YbPdPtPb (P4/mmm)

This crystal was derived from YbPt3 (Pm-3m) by replacing 66.7% of the Pt by Pd in an ordered pattern, then making a 1 + 1 superlattice of Pd and Pb (001) planes.

How was it computed?
VASP relaxed the cell in r2SCAN, with PBE PAW potentials (Pd, Yb_2, Pt, Pb_d), a 450 eV cutoff, Gaussian smearing of 0.1 eV. A copy was also relaxed with PBEsol (VASP).

Computing times, on virtual CPUs of a shared AMD EPYC server
Method | k-points | One run
r2SCAN (VASP) | 10×10×5 | not given
PBEsol (VASP) | 10×10×5 | not given
SCAN (VASP) | 10×10×5 | not given
TASK (VASP) | 10×10×5 | not given
HSE06 (our DFT code) | 10×10×5 | 6.4 min on 16 CPUs
One run is the wall time to compute the 8-atom cell from scratch, at fixed geometry with those k-points, plus any analysis of its bands, orbitals and charges, which differs between methods.

A machine-learned potential finds that this structure, once disturbed, distorts and gains at least 41 meV per atom. Relaxed with PBEsol (our DFT code) in place of PBEsol (VASP), this cell has proportions that differ by 3%, so its geometry is uncertain. Optical values are for the mean permittivity over polarisations, from direct transitions, broadened by 0.1 eV or more, and lack excitons, local fields and phonons. They have a k-mesh of their own (14×14×8), which can leave them a few per cent off. Free electrons have Gaussian fillings of 0.2 eV here, and an assumed damping of 0.1 eV. In tests on known metals, the reflectance of orange or red light was typically 5 points off, but up to 30 in coloured ones such as copper and gold. r2SCAN: The 4f electrons are frozen in the core as in Yb2+, so there are no 4f levels or moments. PBEsol: The 4f electrons are frozen in the core as in Yb2+, so there are no 4f levels or moments. r2SCAN (VASP): With the Yb_2 pseudopotential, volumes can be far from those in all-electron runs with the same functional: YbO's is 5% smaller and YbF2's over 10% smaller, while YbS's is 4% larger. PBEsol (VASP): With the Yb_2 pseudopotential, volumes can be far from those in all-electron runs with the same functional: YbO's is 5% smaller and YbF2's over 10% smaller, while YbS's is 4% larger.

What does the calculation predict?
Formation energy (eV/atom): r2SCAN gives −0.702, PBEsol gives −0.622
Volume per atom (Å³): r2SCAN gives 19.59, PBEsol gives 18.99
Reflectance at 589 nm (%): r2SCAN gives 64.0, PBEsol gives 63.4
Refractive index at 589 nm: r2SCAN gives 2.41, PBEsol gives 2.47

It has no band gap in r2SCAN. It has none in HSE06 either. In our DFT code, PBEsol gives a formation energy of −0.523 eV/atom (while in VASP it gives −0.622 eV/atom) and a volume per atom of 19.56 Å³ (while in VASP it gives 18.99 Å³). rVV10+SOC in our DFT code disagrees on the volume per atom, giving 21.14 Å³.

What is known of its stability?
At 0 K, PBEsol finds no imaginary vibration at the zone centre, though the machine-learned potential MACE-MPA-0 finds a vibration that is very soft or unstable.

Where are the atoms?
The crystal is tetragonal (P4/mmm). Its primitive cell in POSCAR format:
YbPdPtPb
1.0
4.3205 0 0
0 4.3205 0
0 0 8.3952
Yb Pb Pd Pt
2 2 2 2
Direct
0 0 0.9611
0 0 0.5389
0 0.5 0.25
0.5 0 0.25
0 0.5 0.75
0.5 0 0.75
0.5 0.5 0.9718
0.5 0.5 0.5282